Relaxed structures: ZnSiO3

In ZnSiO3, one Si atom in 14 was replaced by Mg or Cd. All runs used one cell of 70 atoms, in which the atoms and the lattice relaxed.

ZnSiO3 (R-3), relaxed in r2SCAN+D3(BJ):
{"group": "R-3", "cell": {"a": 4.736, "c": 13.71}, "sites": [["O", "18f", 0.0091, 0.6276, 0.9279], ["Si", "6c", 0, 0, 0.3399], ["Zn", "6c", 0, 0, 0.1325]]}

Mg substituting for Si in ZnSiO3 (R-3), 1 in 14, spin-polarized, relaxed in r2SCAN:
{"group": "R3", "cell": {"a": 12.649, "c": 13.72}, "sites": [["Mg", "3a", 0, 0, 0.6499], ["O", "9b", 0.0127, 0.3356, 0.7395], ["O", "9b", 0.0186, 0.6818, 0.9278], ["O", "9b", 0.026, 0.138, 0.7425], ["O", "9b", 0.04, 0.4541, 0.2631], ["O", "9b", 0.0426, 0.481, 0.9321], ["O", "9b", 0.0512, 0.1596, 0.0714], ["O", "9b", 0.0641, 0.1388, 0.4081], ["O", "9b", 0.0663, 0.493, 0.5942], ["O", "9b", 0.1238, 0.7483, 0.0711], ["O", "9b", 0.1278, 0.0968, 0.2634], ["O", "9b", 0.1432, 0.7803, 0.406], ["O", "9b", 0.1596, 0.1097, 0.9274], ["O", "9b", 0.1602, 0.76, 0.7388], ["O", "9b", 0.1623, 0.0841, 0.5863], ["Si", "3a", 0, 0, 0.342], ["Si", "9b", 0.0456, 0.8093, 0.3284], ["Si", "9b", 0.0468, 0.8099, 0.0054], ["Si", "9b", 0.1391, 0.4236, 0.341], ["Si", "9b", 0.144, 0.4323, 0.6592], ["Zn", "3a", 0, 0, 0.1317], ["Zn", "3a", 0, 0, 0.8578], ["Zn", "9b", 0.0478, 0.811, 0.7953], ["Zn", "9b", 0.0519, 0.8103, 0.5377], ["Zn", "9b", 0.1455, 0.4274, 0.8666], ["Zn", "9b", 0.1474, 0.4298, 0.1341]]}

Mg substituting for Si in ZnSiO3 (R-3), 1 in 14, spin-polarized, relaxed in PBEsol:
{"group": "R3", "cell": {"a": 12.677, "c": 13.707}, "sites": [["Mg", "3a", 0, 0, 0.6493], ["O", "9b", 0.013, 0.3358, 0.7398], ["O", "9b", 0.0185, 0.682, 0.9274], ["O", "9b", 0.0263, 0.1377, 0.7429], ["O", "9b", 0.0404, 0.4544, 0.2629], ["O", "9b", 0.0427, 0.4809, 0.9321], ["O", "9b", 0.0511, 0.1596, 0.0718], ["O", "9b", 0.0643, 0.1389, 0.4085], ["O", "9b", 0.0662, 0.4929, 0.5939], ["O", "9b", 0.1238, 0.7483, 0.0714], ["O", "9b", 0.1277, 0.0967, 0.263], ["O", "9b", 0.1431, 0.7801, 0.4066], ["O", "9b", 0.1595, 0.1097, 0.9271], ["O", "9b", 0.1603, 0.7601, 0.7393], ["O", "9b", 0.1624, 0.0841, 0.5857], ["Si", "3a", 0, 0, 0.3418], ["Si", "9b", 0.0456, 0.8093, 0.3285], ["Si", "9b", 0.0469, 0.8099, 0.0053], ["Si", "9b", 0.1393, 0.4237, 0.3409], ["Si", "9b", 0.144, 0.4322, 0.6594], ["Zn", "3a", 0, 0, 0.1311], ["Zn", "3a", 0, 0, 0.8575], ["Zn", "9b", 0.048, 0.8112, 0.7947], ["Zn", "9b", 0.0517, 0.8103, 0.5383], ["Zn", "9b", 0.1454, 0.4274, 0.8671], ["Zn", "9b", 0.1474, 0.43, 0.1336]]}

Mg substituting for Si in ZnSiO3 (R-3), 1 in 14, spin-polarized, relaxed in r2SCAN+D3(BJ):
{"group": "R3", "cell": {"a": 12.615, "c": 13.655}, "sites": [["Mg", "3a", 0, 0, 0.65], ["O", "9b", 0.0129, 0.3357, 0.7396], ["O", "9b", 0.0185, 0.6818, 0.9275], ["O", "9b", 0.0262, 0.1379, 0.7428], ["O", "9b", 0.0401, 0.4541, 0.2627], ["O", "9b", 0.0425, 0.481, 0.9317], ["O", "9b", 0.0512, 0.1596, 0.0716], ["O", "9b", 0.064, 0.1389, 0.4084], ["O", "9b", 0.0662, 0.493, 0.594], ["O", "9b", 0.1237, 0.7482, 0.0713], ["O", "9b", 0.1278, 0.0968, 0.2631], ["O", "9b", 0.1433, 0.7804, 0.4062], ["O", "9b", 0.1596, 0.1096, 0.9271], ["O", "9b", 0.1601, 0.76, 0.739], ["O", "9b", 0.1621, 0.0841, 0.5863], ["Si", "3a", 0, 0, 0.3422], ["Si", "9b", 0.0457, 0.8093, 0.3282], ["Si", "9b", 0.0468, 0.8099, 0.0056], ["Si", "9b", 0.1392, 0.4237, 0.3412], ["Si", "9b", 0.1441, 0.4323, 0.6591], ["Zn", "3a", 0, 0, 0.1324], ["Zn", "3a", 0, 0, 0.8572], ["Zn", "9b", 0.0476, 0.8109, 0.7958], ["Zn", "9b", 0.0519, 0.8105, 0.5374], ["Zn", "9b", 0.1455, 0.4273, 0.8663], ["Zn", "9b", 0.1471, 0.4295, 0.1344]]}

Cd substituting for Si in ZnSiO3 (R-3), 1 in 14, spin-polarized, relaxed in r2SCAN:
{"group": "R3", "cell": {"a": 12.7, "c": 13.78}, "sites": [["Cd", "3a", 0, 0, 0.3521], ["O", "9b", 0.0035, 0.6505, 0.4058], ["O", "9b", 0.0038, 0.3473, 0.5935], ["O", "9b", 0.0281, 0.5524, 0.9265], ["O", "9b", 0.032, 0.9041, 0.7364], ["O", "9b", 0.0412, 0.5846, 0.2628], ["O", "9b", 0.0504, 0.8897, 0.073], ["O", "9b", 0.0674, 0.5739, 0.5953], ["O", "9b", 0.081, 0.9085, 0.415], ["O", "9b", 0.1198, 0.3736, 0.0695], ["O", "9b", 0.1376, 0.0658, 0.591], ["O", "9b", 0.1422, 0.0247, 0.255], ["O", "9b", 0.1495, 0.3788, 0.3991], ["O", "9b", 0.1588, 0.0509, 0.9295], ["O", "9b", 0.1598, 0.4003, 0.7392], ["Si", "3a", 0, 0, 0.6581], ["Si", "9b", 0.0451, 0.2345, 0.0068], ["Si", "9b", 0.0508, 0.2496, 0.3256], ["Si", "9b", 0.1425, 0.7104, 0.3383], ["Si", "9b", 0.1435, 0.7137, 0.6615], ["Zn", "3a", 0, 0, 0.1335], ["Zn", "3a", 0, 0, 0.8673], ["Zn", "9b", 0.0503, 0.2351, 0.5371], ["Zn", "9b", 0.0509, 0.2401, 0.7997], ["Zn", "9b", 0.1414, 0.7221, 0.1309], ["Zn", "9b", 0.1427, 0.7151, 0.8717]]}

Cd substituting for Si in ZnSiO3 (R-3), 1 in 14, spin-polarized, relaxed in PBEsol:
{"group": "R3", "cell": {"a": 12.723, "c": 13.767}, "sites": [["Cd", "3a", 0, 0, 0.3526], ["O", "9b", 0.0033, 0.6503, 0.4061], ["O", "9b", 0.0038, 0.3474, 0.5929], ["O", "9b", 0.0282, 0.5527, 0.926], ["O", "9b", 0.0319, 0.9041, 0.7369], ["O", "9b", 0.0414, 0.5846, 0.2625], ["O", "9b", 0.0501, 0.8897, 0.0733], ["O", "9b", 0.0674, 0.5739, 0.5948], ["O", "9b", 0.0811, 0.9086, 0.4155], ["O", "9b", 0.1201, 0.3738, 0.0697], ["O", "9b", 0.1378, 0.0658, 0.5908], ["O", "9b", 0.1417, 0.0247, 0.2545], ["O", "9b", 0.1492, 0.3785, 0.3994], ["O", "9b", 0.1588, 0.0508, 0.929], ["O", "9b", 0.1596, 0.4002, 0.7395], ["Si", "3a", 0, 0, 0.6585], ["Si", "9b", 0.0453, 0.2345, 0.0066], ["Si", "9b", 0.0506, 0.249, 0.3255], ["Si", "9b", 0.1424, 0.7104, 0.3381], ["Si", "9b", 0.1436, 0.7138, 0.6617], ["Zn", "3a", 0, 0, 0.1339], ["Zn", "3a", 0, 0, 0.868], ["Zn", "9b", 0.0501, 0.235, 0.5375], ["Zn", "9b", 0.051, 0.2401, 0.7993], ["Zn", "9b", 0.1413, 0.7221, 0.1303], ["Zn", "9b", 0.143, 0.7152, 0.8725]]}

Cd substituting for Si in ZnSiO3 (R-3), 1 in 14, spin-polarized, relaxed in r2SCAN+D3(BJ):
{"group": "R3", "cell": {"a": 12.668, "c": 13.712}, "sites": [["Cd", "3a", 0, 0, 0.3522], ["O", "9b", 0.0035, 0.6505, 0.406], ["O", "9b", 0.0038, 0.3474, 0.5933], ["O", "9b", 0.0282, 0.5524, 0.9263], ["O", "9b", 0.032, 0.9041, 0.7366], ["O", "9b", 0.0412, 0.5846, 0.2625], ["O", "9b", 0.0503, 0.8897, 0.0734], ["O", "9b", 0.0673, 0.5739, 0.5951], ["O", "9b", 0.0808, 0.9084, 0.4149], ["O", "9b", 0.1199, 0.3737, 0.0699], ["O", "9b", 0.1376, 0.0657, 0.5906], ["O", "9b", 0.1421, 0.0248, 0.2546], ["O", "9b", 0.1495, 0.3788, 0.3994], ["O", "9b", 0.1587, 0.0509, 0.9292], ["O", "9b", 0.1597, 0.4003, 0.7394], ["Si", "3a", 0, 0, 0.6579], ["Si", "9b", 0.0452, 0.2345, 0.007], ["Si", "9b", 0.0508, 0.2495, 0.3255], ["Si", "9b", 0.1425, 0.7105, 0.3385], ["Si", "9b", 0.1435, 0.7137, 0.6614], ["Zn", "3a", 0, 0, 0.1344], ["Zn", "3a", 0, 0, 0.8665], ["Zn", "9b", 0.0502, 0.2354, 0.5368], ["Zn", "9b", 0.0509, 0.2401, 0.8002], ["Zn", "9b", 0.1415, 0.722, 0.1313], ["Zn", "9b", 0.1426, 0.7149, 0.8711]]}
